Relaxed structures: ZrS

In ZrS, one S atom in 16 was replaced by P or Br. All runs used one cell of 32 atoms, in which the atoms and the lattice relaxed.

ZrS (P4/nmm), relaxed in r2SCAN+rVV10:
{"group": "P4/nmm", "origin": 2, "cell": {"a": 3.594, "c": 5.516}, "sites": [["S", "2c", 0.25, 0.25, 0.2991], ["Zr", "2c", 0.25, 0.25, 0.8127]]}

ZrS (P4/nmm), relaxed in HSE06:
{"group": "P4/nmm", "origin": 2, "cell": {"a": 3.58, "c": 5.514}, "sites": [["S", "2c", 0.25, 0.25, 0.2985], ["Zr", "2c", 0.25, 0.25, 0.8144]]}

ZrS (P4/nmm), relaxed in HISS:
{"group": "P4/nmm", "origin": 2, "cell": {"a": 3.565, "c": 5.558}, "sites": [["S", "2c", 0.25, 0.25, 0.3002], ["Zr", "2c", 0.25, 0.25, 0.8174]]}

P substituting for S in ZrS (P4/nmm), 1 in 16, relaxed in r2SCAN:
{"group": "I4mm", "cell": {"a": 10.209, "c": 11.088}, "sites": [["P", "2a", 0, 0, 0.5204], ["S", "2a", 0, 0, 0.0206], ["S", "4b", 0, 0.5, 0.0252], ["S", "8c", 0.2489, 0.2489, 0.0234], ["S", "8d", 0, 0.2498, 0.2285], ["S", "8d", 0, 0.2519, 0.7263], ["Zr", "2a", 0, 0, 0.2813], ["Zr", "2a", 0, 0, 0.7728], ["Zr", "4b", 0, 0.5, 0.2832], ["Zr", "8c", 0.2479, 0.2479, 0.7815], ["Zr", "8d", 0, 0.2468, 0.4707], ["Zr", "8d", 0, 0.2513, 0.9666]]}

P substituting for S in ZrS (P4/nmm), 1 in 16, relaxed in PBEsol:
{"group": "I4mm", "cell": {"a": 10.121, "c": 10.832}, "sites": [["P", "2a", 0, 0, 0.5205], ["S", "2a", 0, 0, 0.0217], ["S", "4b", 0, 0.5, 0.0253], ["S", "8c", 0.2495, 0.2495, 0.0239], ["S", "8d", 0, 0.2503, 0.227], ["S", "8d", 0, 0.2516, 0.7264], ["Zr", "2a", 0, 0, 0.2779], ["Zr", "2a", 0, 0, 0.7728], ["Zr", "4b", 0, 0.5, 0.2813], ["Zr", "8c", 0.2491, 0.2491, 0.7794], ["Zr", "8d", 0, 0.2482, 0.4718], ["Zr", "8d", 0, 0.25, 0.9698]]}

P substituting for S in ZrS (P4/nmm), 1 in 16, relaxed in r2SCAN+rVV10:
{"group": "I4mm", "cell": {"a": 10.187, "c": 11.024}, "sites": [["P", "2a", 0, 0, 0.5207], ["S", "2a", 0, 0, 0.0211], ["S", "4b", 0, 0.5, 0.0258], ["S", "8c", 0.249, 0.249, 0.0239], ["S", "8d", 0, 0.2498, 0.2278], ["S", "8d", 0, 0.2518, 0.7258], ["Zr", "2a", 0, 0, 0.2807], ["Zr", "2a", 0, 0, 0.7725], ["Zr", "4b", 0, 0.5, 0.2828], ["Zr", "8c", 0.2479, 0.2479, 0.7811], ["Zr", "8d", 0, 0.2469, 0.4711], ["Zr", "8d", 0, 0.2514, 0.9672]]}

P substituting for S in ZrS (P4/nmm), 1 in 16, relaxed in HSE06:
{"group": "I4mm", "cell": {"a": 10.151, "c": 11.014}, "sites": [["P", "2a", 0, 0, 0.5212], ["S", "2a", 0, 0, 0.0208], ["S", "4b", 0, 0.5, 0.0257], ["S", "8c", 0.2486, 0.2486, 0.0235], ["S", "8d", 0, 0.2497, 0.2285], ["S", "8d", 0, 0.2523, 0.7256], ["Zr", "2a", 0, 0, 0.2823], ["Zr", "2a", 0, 0, 0.7717], ["Zr", "4b", 0, 0.5, 0.2836], ["Zr", "8c", 0.2469, 0.2469, 0.7818], ["Zr", "8d", 0, 0.246, 0.4712], ["Zr", "8d", 0, 0.2521, 0.9658]]}

P substituting for S in ZrS (P4/nmm), 1 in 16, relaxed in HISS:
{"group": "I4mm", "cell": {"a": 10.122, "c": 11.065}, "sites": [["P", "2a", 0, 0, 0.522], ["S", "2a", 0, 0, 0.0212], ["S", "4b", 0, 0.5, 0.0261], ["S", "8c", 0.2485, 0.2485, 0.0238], ["S", "8d", 0, 0.2494, 0.2284], ["S", "8d", 0, 0.2525, 0.7245], ["Zr", "2a", 0, 0, 0.2843], ["Zr", "2a", 0, 0, 0.7722], ["Zr", "4b", 0, 0.5, 0.2848], ["Zr", "8c", 0.246, 0.246, 0.7829], ["Zr", "8d", 0, 0.2454, 0.4704], ["Zr", "8d", 0, 0.2525, 0.9645]]}

Br substituting for S in ZrS (P4/nmm), 1 in 16, relaxed in r2SCAN:
{"group": "I4mm", "cell": {"a": 10.181, "c": 11.275}, "sites": [["Br", "2a", 0, 0, 0.5375], ["S", "2a", 0, 0, 0.0315], ["S", "4b", 0, 0.5, 0.0252], ["S", "8c", 0.2477, 0.2477, 0.5228], ["S", "8d", 0, 0.2481, 0.7289], ["S", "8d", 0, 0.2521, 0.2216], ["Zr", "2a", 0, 0, 0.2736], ["Zr", "2a", 0, 0, 0.7966], ["Zr", "4b", 0, 0.5, 0.2823], ["Zr", "8c", 0.2462, 0.2462, 0.2828], ["Zr", "8d", 0, 0.2486, 0.9699], ["Zr", "8d", 0, 0.2622, 0.4604]]}

Br substituting for S in ZrS (P4/nmm), 1 in 16, relaxed in PBEsol:
{"group": "I4mm", "cell": {"a": 10.133, "c": 10.889}, "sites": [["Br", "2a", 0, 0, 0.5347], ["S", "2a", 0, 0, 0.0284], ["S", "4b", 0, 0.5, 0.0258], ["S", "8c", 0.2479, 0.2479, 0.5218], ["S", "8d", 0, 0.2472, 0.7279], ["S", "8d", 0, 0.2508, 0.2244], ["Zr", "2a", 0, 0, 0.2726], ["Zr", "2a", 0, 0, 0.7932], ["Zr", "4b", 0, 0.5, 0.2774], ["Zr", "8c", 0.2481, 0.2481, 0.2788], ["Zr", "8d", 0, 0.2521, 0.9729], ["Zr", "8d", 0, 0.2634, 0.4653]]}

Br substituting for S in ZrS (P4/nmm), 1 in 16, relaxed in r2SCAN+rVV10:
{"group": "I4mm", "cell": {"a": 10.16, "c": 11.194}, "sites": [["Br", "2a", 0, 0, 0.5375], ["S", "2a", 0, 0, 0.0315], ["S", "4b", 0, 0.5, 0.0256], ["S", "8c", 0.2478, 0.2478, 0.524], ["S", "8d", 0, 0.248, 0.7277], ["S", "8d", 0, 0.2519, 0.2215], ["Zr", "2a", 0, 0, 0.2737], ["Zr", "2a", 0, 0, 0.7961], ["Zr", "4b", 0, 0.5, 0.2816], ["Zr", "8c", 0.2465, 0.2465, 0.282], ["Zr", "8d", 0, 0.2486, 0.9702], ["Zr", "8d", 0, 0.2618, 0.4614]]}

Br substituting for S in ZrS (P4/nmm), 1 in 16, relaxed in HSE06:
{"group": "I4mm", "cell": {"a": 10.126, "c": 11.204}, "sites": [["Br", "2a", 0, 0, 0.5381], ["S", "2a", 0, 0, 0.032], ["S", "4b", 0, 0.5, 0.0245], ["S", "8c", 0.2476, 0.2476, 0.523], ["S", "8d", 0, 0.2479, 0.7289], ["S", "8d", 0, 0.2527, 0.2212], ["Zr", "2a", 0, 0, 0.273], ["Zr", "2a", 0, 0, 0.7975], ["Zr", "4b", 0, 0.5, 0.2828], ["Zr", "8c", 0.2455, 0.2455, 0.283], ["Zr", "8d", 0, 0.2478, 0.97], ["Zr", "8d", 0, 0.262, 0.46]]}

Br substituting for S in ZrS (P4/nmm), 1 in 16, relaxed in HISS:
{"group": "I4mm", "cell": {"a": 10.106, "c": 11.239}, "sites": [["Br", "2a", 0, 0, 0.5394], ["S", "2a", 0, 0, 0.0329], ["S", "4b", 0, 0.5, 0.0233], ["S", "8c", 0.2475, 0.2475, 0.523], ["S", "8d", 0, 0.2483, 0.7296], ["S", "8d", 0, 0.253, 0.2208], ["Zr", "2a", 0, 0, 0.2731], ["Zr", "2a", 0, 0, 0.7981], ["Zr", "4b", 0, 0.5, 0.2834], ["Zr", "8c", 0.2453, 0.2453, 0.2836], ["Zr", "8d", 0, 0.2463, 0.9698], ["Zr", "8d", 0, 0.2609, 0.459]]}
